AuCd5 (P21/m)

AuCd5 was derived from AuZn5 (P21/m) by replacing Zn by Cd.

How was it computed?
r2SCAN: meta-GGA DFT (VASP), gave the structure
PBEsol: plane-wave DFT (GPAW), relaxed for itself
PET-OMAD-S: machine-learned potential, relaxed for itself

Computing times, on virtual CPUs of a shared AMD EPYC server
Method | k-points | One run
r2SCAN (VASP) | 8×4×5 | not given
PBEsol (GPAW) | 8×4×5 | 2.5 min on 8 CPUs
PET-OMAD-S | n/a | under 1 s on 1 CPU
One run is the wall time to compute the 12-atom cell from scratch, at fixed geometry with those k-points, plus any analysis of its bands, orbitals and charges, which differs between methods.

A machine-learned potential finds that this structure, once disturbed, distorts and gains at least 8 meV per atom. The density of states is a broadened average over interpolated bands, and can be 20% or more from the value at the Fermi level itself.

What does the calculation predict?
Property | r2SCAN | PBEsol | PET-OMAD-S
Formation energy (eV/atom) | −0.064 | −0.065 | −0.074
Volume per atom (Å³) | 21.00 | 19.87 | 19.62
Bulk modulus (GPa) | n/a | n/a | 71
Density of states within 0.4 eV of E_F (states/eV per atom) | 0.28 | 0.29 | n/a

It has no band gap in r2SCAN, and the states at the Fermi level are mainly Cd p and Cd s.

What is known of its stability?
At 0 K, PET-OMAD-S finds no imaginary vibration in a supercell of 48 atoms.

Where are the atoms?
data_AuCd5
_symmetry_space_group_name_H-M 'P21/m'
_symmetry_Int_Tables_number 11
_cell_length_a 4.179
_cell_length_b 8.858
_cell_length_c 6.84
_cell_angle_alpha 90
_cell_angle_beta 95.55
_cell_angle_gamma 90
loop_
_atom_site_label
_atom_site_fract_x
_atom_site_fract_y
_atom_site_fract_z
Cd1 0.7541 0.25 0.1214
Cd2 0.246 0.0847 0.3845
Cd3 0.2577 0.0845 0.8623
Au1 0.2509 0.75 0.374